Relaxed structures: Mg4SSe3

In Mg4SSe3, one S atom in 4 was replaced by As or Sb. All runs used one cell of 32 atoms, in which the atoms and the lattice relaxed.

As substituting for S in Mg4SSe3 (Pm), 1 in 4, spin-polarized, relaxed in PBEsol (VASP):
32
Lattice="-6.5652 0 -7.2039 6.7325 0 -7.3583 6.6489 -8.4198 -0.0772" pbc="T T T"
Se 4.244 -6.315 -13.516
Mg 3.533 -4.228 -12.198
Se 0.893 -0.024 -12.158
Se 4.261 -0.055 -9.759
Se 4.289 -8.399 -9.738
Se 4.289 -4.23 -9.738
Mg 6.899 -4.077 -9.732
Mg 0.25 -0.133 -9.655
Mg 0.196 -4.232 -9.621
Mg 10.06 -6.315 -8.786
S 0.91 -6.315 -8.498
Mg 3.387 -6.315 -8.531
As 7.418 -6.315 -8.504
S 0.922 -2.181 -8.481
Mg -3.277 -2.067 -8.471
Mg 3.372 -2.142 -8.548
Mg 0.12 -6.315 -6.156
Mg 6.786 -2.146 -6.226
Se 4.1 -6.315 -6.073
Mg 6.664 -6.315 -6.051
Se -2.437 -2.107 -6.064
Mg 0.137 -2.064 -6.148
Se 4.212 -2.103 -6.142
Mg 10.098 -8.401 -4.994
Se 0.809 -4.186 -4.877
Mg 3.371 -4.173 -4.904
Se 7.528 -4.198 -4.869
Mg -3.278 -0.037 -4.827
Se 0.879 -0.012 -4.792
Se 4.177 -4.155 -2.478
Mg 6.761 -8.398 -2.417
S 0.839 -2.029 -1.2

Sb substituting for S in Mg4SSe3 (Pm), 1 in 4, spin-polarized, relaxed in PBEsol (VASP):
32
Lattice="-6.6136 0 -7.2349 6.7708 0 -7.3804 6.6922 -8.4551 -0.0728" pbc="T T T"
Se 4.31 -6.341 -13.544
Mg 3.535 -4.249 -12.26
Se 0.887 -0.062 -12.232
Se 4.263 -8.453 -9.784
Se 4.263 -4.23 -9.784
Mg 6.86 -3.97 -9.838
Mg 0.168 -0.257 -9.765
Se 4.341 -0.077 -9.804
Mg 0.233 -4.257 -9.64
Mg 10.283 -6.341 -8.815
Mg 3.423 -6.341 -8.55
Mg 3.381 -2.13 -8.575
S 0.932 -6.341 -8.512
Sb 7.466 -6.341 -8.538
S 0.932 -2.206 -8.505
Mg -3.311 -2.098 -8.502
Mg 6.804 -2.182 -6.26
Mg 0.149 -6.341 -6.156
Se 4.228 -2.114 -6.164
Mg 0.112 -2.046 -6.188
Se 4.059 -6.341 -6.058
Se -2.465 -2.113 -6.091
Mg 6.617 -6.341 -5.937
Mg 10.149 -8.433 -5.025
Se 0.808 -4.166 -4.925
Mg 3.371 -4.172 -4.899
Se 7.576 -4.208 -4.867
Mg -3.321 -0.056 -4.827
Se 0.884 -0.02 -4.794
Se 4.262 -4.151 -2.496
Mg 6.847 -8.426 -2.405
S 0.853 -2.021 -1.198
